YSc2Al2N5 (Imm2)

This crystal was built from YSc2In2N5 (Imm2; itself made from ScN by substitution) by replacing In by Al.

The DFT code relaxed the cell in LDA, with the DFT code's soft PAW datasets, plane waves to 420 eV, Gaussian smearing of 0.02 eV. That geometry also served for the hybrid PBEsol0. A copy was also relaxed with r2SCAN+rVV10+SOC.

Computing times, on virtual CPUs of a shared Intel Xeon (Granite Rapids) server
Method | k-points | One run
LDA | 7×7×7 | 78 s on 1 CPU
r2SCAN+rVV10+SOC | 7×7×7 | 1.8 min on 6 CPUs
PBEsol0 | 4×4×4 | 1.9 min on 2 CPUs
One run is the wall time to compute the 10-atom cell from scratch, at fixed geometry with those k-points, plus any analysis of its bands, orbitals and charges, which differs between methods.

A machine-learned potential finds that this structure, once disturbed, distorts and gains at least 6 meV per atom.

Property | Method and value
Band gap (eV) | LDA gives 0.36, PBEsol0 gives 2.15, r2SCAN+rVV10+SOC gives 0.89
Formation energy (eV/atom) | LDA gives −1.737, r2SCAN+rVV10+SOC gives −1.684
Volume per atom (Å³) | LDA gives 10.58, r2SCAN+rVV10+SOC gives 10.92
Harmonic-mean electron mass (m_e) | LDA gives 0.284, r2SCAN+rVV10+SOC gives 0.343

In LDA the gap is indirect; the valence edge is mainly N p; the conduction edge is mainly Sc d and Y d.

At 0 K, LDA finds it unstable, with imaginary vibration at the zone centre (down to 183i cm⁻¹).

{"space_group": "Imm2 (No. 44)", "abc_angstrom": [3.065, 4.482, 15.403], "angles": [90, 90, 90], "sites": [["N", "2b", 0.5, 0, 0.4986], ["N", "2b", 0.5, 0, 0.1007], ["N", "2b", 0, 0.5, 0.1926], ["N", "2b", 0.5, 0, 0.2917], ["N", "2b", 0, 0.5, 0.4157], ["Sc", "2a", 0, 0, 0.5977], ["Sc", "2a", 0, 0, 0.404], ["Y", "2a", 0, 0, 0.8004], ["Al", "2a", 0, 0, 0.0033], ["Al", "2a", 0, 0, 0.1953]]}